Relaxed structures: TiSn3S6Se2

In TiSn3S6Se2, one Se atom in 4 was replaced by Cl, Sb or Te. All runs used one cell of 24 atoms, in which the atoms and the lattice relaxed.

Cl substituting for Se in TiSn3S6Se2 (R-3m), 1 in 4, relaxed in r2SCAN (VASP):
{"group": "R3m", "cell": {"a": 7.524, "c": 35.008}, "sites": [["Cl", "3a", 0, 0, 0.378], ["S", "9b", 0.0222, 0.5111, 0.877], ["S", "9b", 0.0241, 0.5121, 0.376], ["S", "9b", 0.177, 0.354, 0.457], ["S", "9b", 0.1793, 0.3586, 0.9592], ["Se", "3a", 0, 0, 0.1209], ["Se", "3a", 0, 0, 0.6178], ["Se", "3a", 0, 0, 0.8797], ["Sn", "9b", 0.0006, 0.5003, 0.5001], ["Sn", "9b", 0.1729, 0.3458, 0.3318], ["Ti", "3a", 0, 0, 0.2481], ["Ti", "3a", 0, 0, 0.7523]]}

Cl substituting for Se in TiSn3S6Se2 (R-3m), 1 in 4, relaxed in PBEsol (GPAW):
{"group": "R3m", "cell": {"a": 7.46, "c": 34.484}, "sites": [["Cl", "3a", 0, 0, 0.6214], ["S", "9b", 0.0169, 0.5085, 0.8769], ["S", "9b", 0.0226, 0.5113, 0.375], ["S", "9b", 0.1757, 0.3514, 0.4555], ["S", "9b", 0.1775, 0.355, 0.9565], ["Se", "3a", 0, 0, 0.119], ["Se", "3a", 0, 0, 0.3835], ["Se", "3a", 0, 0, 0.8804], ["Sn", "9b", 0.0125, 0.5063, 0.0016], ["Sn", "9b", 0.167, 0.334, 0.8332], ["Ti", "3a", 0, 0, 0.2472], ["Ti", "3a", 0, 0, 0.7523]]}

Sb substituting for Se in TiSn3S6Se2 (R-3m), 1 in 4, relaxed in r2SCAN (VASP):
{"group": "R3m", "cell": {"a": 7.627, "c": 34.595}, "sites": [["S", "9b", 0.0229, 0.5114, 0.3774], ["S", "9b", 0.0256, 0.5128, 0.8755], ["S", "9b", 0.1796, 0.3592, 0.9559], ["S", "9b", 0.1803, 0.3605, 0.4565], ["Sb", "3a", 0, 0, 0.3883], ["Se", "3a", 0, 0, 0.12], ["Se", "3a", 0, 0, 0.622], ["Se", "3a", 0, 0, 0.8782], ["Sn", "9b", 0.1669, 0.3337, 0.3335], ["Sn", "9b", 0.1683, 0.3367, 0.833], ["Ti", "3a", 0, 0, 0.2505], ["Ti", "3a", 0, 0, 0.7459]]}

Sb substituting for Se in TiSn3S6Se2 (R-3m), 1 in 4, relaxed in PBEsol (GPAW):
{"group": "R3m", "cell": {"a": 7.515, "c": 34.157}, "sites": [["S", "9b", 0.0154, 0.5077, 0.3786], ["S", "9b", 0.0206, 0.5103, 0.876], ["S", "9b", 0.177, 0.3541, 0.9549], ["S", "9b", 0.1783, 0.3566, 0.455], ["Sb", "3a", 0, 0, 0.3943], ["Se", "3a", 0, 0, 0.1178], ["Se", "3a", 0, 0, 0.6213], ["Se", "3a", 0, 0, 0.8788], ["Sn", "9b", 0.003, 0.5015, 0.0003], ["Sn", "9b", 0.1697, 0.3395, 0.8328], ["Ti", "3a", 0, 0, 0.2506], ["Ti", "3a", 0, 0, 0.7446]]}

Te substituting for Se in TiSn3S6Se2 (R-3m), 1 in 4, relaxed in r2SCAN (VASP):
{"group": "R3m", "cell": {"a": 7.604, "c": 34.89}, "sites": [["S", "9b", 0.0251, 0.5126, 0.3767], ["S", "9b", 0.0277, 0.5138, 0.8759], ["S", "9b", 0.1791, 0.3583, 0.4574], ["S", "9b", 0.1793, 0.3586, 0.9575], ["Se", "3a", 0, 0, 0.1212], ["Se", "3a", 0, 0, 0.3794], ["Se", "3a", 0, 0, 0.8786], ["Sn", "9b", 0.0005, 0.5002, 0.4998], ["Sn", "9b", 0.0025, 0.5012, 0.0007], ["Te", "3a", 0, 0, 0.6151], ["Ti", "3a", 0, 0, 0.2514], ["Ti", "3a", 0, 0, 0.75]]}

Te substituting for Se in TiSn3S6Se2 (R-3m), 1 in 4, relaxed in PBEsol (GPAW):
{"group": "R3m", "cell": {"a": 7.54, "c": 34.29}, "sites": [["S", "9b", 0.0219, 0.511, 0.3774], ["S", "9b", 0.0252, 0.5126, 0.8768], ["S", "9b", 0.1771, 0.3542, 0.9566], ["S", "9b", 0.1775, 0.355, 0.4567], ["Se", "3a", 0, 0, 0.12], ["Se", "3a", 0, 0, 0.3804], ["Se", "3a", 0, 0, 0.88], ["Sn", "9b", 0.0009, 0.5004, 0.4999], ["Sn", "9b", 0.0017, 0.5008, 0.0006], ["Te", "3a", 0, 0, 0.613], ["Ti", "3a", 0, 0, 0.2523], ["Ti", "3a", 0, 0, 0.7499]]}
